Relaxed structures: Co2ZrSi2

One point defect at a time was put into Co2ZrSi2: Co-on-Si antisite; Co vacancy. The perfect cell has 25 atoms. Its lattice was held, and the atoms relaxed.

A neutral Co-on-Si antisite in Co2ZrSi2 (I4/mmm), 25-atom cell, relaxed in PBEsol:
{"group": "I4", "cell": {"a": 8.28, "c": 9.585}, "sites": [["Co", "2a", 0, 0, 0.4004], ["Co", "4b", 0, 0.5, 0.2488], ["Co", "8c", 0.0976, 0.1949, 0.2517], ["Co", "8c", 0.0996, 0.2013, 0.7502], ["Si", "2a", 0, 0, 0.6227], ["Si", "8c", 0.0991, 0.7012, 0.1222], ["Si", "8c", 0.1008, 0.6998, 0.8756], ["Zr", "2a", 0, 0, 0.9959], ["Zr", "8c", 0.0978, 0.7061, 0.4963]]}

A neutral Co vacancy in Co2ZrSi2 (I4/mmm), 25-atom cell, relaxed in PBEsol:
{"group": "I-4", "cell": {"a": 8.28, "c": 9.585}, "sites": [["Co", "2b", 0, 0, 0.5], ["Co", "8g", 0.1027, 0.6922, 0.9975], ["Co", "8g", 0.1056, 0.701, 0.5022], ["Si", "4f", 0, 0.5, 0.1266], ["Si", "8g", 0.0904, 0.1781, 0.8887], ["Si", "8g", 0.097, 0.1979, 0.633], ["Zr", "2d", 0, 0.5, 0.75], ["Zr", "8g", 0.1031, 0.2032, 0.2518]]}
